Relaxed structures: BaSrZnMoO6

In BaSrZnMoO6, every Zn atom was replaced by Mg, Ca or Cd. Each began in the structure of BaSrZnMoO6, and the atoms and the lattice relaxed within its symmetry.

BaSrZnMoO6 (F-43m), relaxed in r2SCAN (our DFT code):
{"group": "F-43m", "cell": {"a": 8.023}, "sites": [["Ba", "4a", 0, 0, 0], ["Mo", "4d", 0.25, 0.25, 0.75], ["O", "24g", 0.011, 0.25, 0.75], ["Sr", "4b", 0, 0, 0.5], ["Zn", "4c", 0.25, 0.25, 0.25]]}

BaSrZnMoO6 (F-43m), relaxed in vdW-DF-C09 (SIESTA):
{"group": "F-43m", "cell": {"a": 8.0}, "sites": [["Ba", "4a", 0, 0, 0], ["Mo", "4d", 0.25, 0.25, 0.75], ["O", "24g", 0.0098, 0.25, 0.75], ["Sr", "4b", 0, 0, 0.5], ["Zn", "4c", 0.25, 0.25, 0.25]]}

BaSrMgMoO6 (F-43m), relaxed in PBEsol (our DFT code):
{"group": "F-43m", "cell": {"a": 7.965}, "sites": [["Ba", "4a", 0, 0, 0], ["Mg", "4c", 0.25, 0.25, 0.25], ["Mo", "4d", 0.25, 0.25, 0.75], ["O", "24g", 0.0095, 0.25, 0.75], ["Sr", "4b", 0, 0, 0.5]]}

BaSrMgMoO6 (F-43m), relaxed in HSE06 (our DFT code):
{"group": "F-43m", "cell": {"a": 7.984}, "sites": [["Ba", "4a", 0, 0, 0], ["Mg", "4c", 0.25, 0.25, 0.25], ["Mo", "4d", 0.25, 0.25, 0.75], ["O", "24g", 0.0113, 0.25, 0.75], ["Sr", "4b", 0, 0, 0.5]]}

BaSrCdMoO6 (F-43m), unstable to distortion according to a learned potential, relaxed in r2SCAN (our DFT code):
{"group": "F-43m", "cell": {"a": 8.282}, "sites": [["Ba", "4a", 0, 0, 0], ["Cd", "4c", 0.25, 0.25, 0.25], ["Mo", "4d", 0.25, 0.25, 0.75], ["O", "24g", 0.0194, 0.25, 0.75], ["Sr", "4b", 0, 0, 0.5]]}

BaSrCdMoO6 (F-43m), unstable to distortion according to a learned potential, relaxed in PBEsol (our DFT code):
{"group": "F-43m", "cell": {"a": 8.241}, "sites": [["Ba", "4a", 0, 0, 0], ["Cd", "4c", 0.25, 0.25, 0.25], ["Mo", "4d", 0.25, 0.25, 0.75], ["O", "24g", 0.0187, 0.25, 0.75], ["Sr", "4b", 0, 0, 0.5]]}

BaSrCdMoO6 (F-43m), unstable to distortion according to a learned potential, relaxed in HSE06 (our DFT code):
{"group": "F-43m", "cell": {"a": 8.265}, "sites": [["Ba", "4a", 0, 0, 0], ["Cd", "4c", 0.25, 0.25, 0.25], ["Mo", "4d", 0.25, 0.25, 0.75], ["O", "24g", 0.0205, 0.25, 0.75], ["Sr", "4b", 0, 0, 0.5]]}

BaSrCdMoO6 (F-43m), unstable to distortion according to a learned potential, relaxed in vdW-DF-C09 (SIESTA):
{"group": "F-43m", "cell": {"a": 8.254}, "sites": [["Ba", "4a", 0, 0, 0], ["Cd", "4c", 0.25, 0.25, 0.25], ["Mo", "4d", 0.25, 0.25, 0.75], ["O", "24g", 0.0181, 0.25, 0.75], ["Sr", "4b", 0, 0, 0.5]]}

BaSrCdMoO6 (F-43m), held on the lattice of BaSrZnMoO6, relaxed in r2SCAN (our DFT code):
{"group": "F-43m", "cell": {"a": 8.023}, "sites": [["Ba", "4a", 0, 0, 0], ["Cd", "4c", 0.25, 0.25, 0.25], ["Mo", "4d", 0.25, 0.25, 0.75], ["O", "24g", 0.0163, 0.25, 0.75], ["Sr", "4b", 0, 0, 0.5]]}

BaSrCdMoO6 (F-43m), held on the lattice of BaSrZnMoO6, relaxed in PBEsol (our DFT code):
{"group": "F-43m", "cell": {"a": 7.982}, "sites": [["Ba", "4a", 0, 0, 0], ["Cd", "4c", 0.25, 0.25, 0.25], ["Mo", "4d", 0.25, 0.25, 0.75], ["O", "24g", 0.0157, 0.25, 0.75], ["Sr", "4b", 0, 0, 0.5]]}

BaSrCdMoO6 (F-43m), held on the lattice of BaSrZnMoO6, relaxed in HSE06 (our DFT code):
{"group": "F-43m", "cell": {"a": 8.013}, "sites": [["Ba", "4a", 0, 0, 0], ["Cd", "4c", 0.25, 0.25, 0.25], ["Mo", "4d", 0.25, 0.25, 0.75], ["O", "24g", 0.0174, 0.25, 0.75], ["Sr", "4b", 0, 0, 0.5]]}
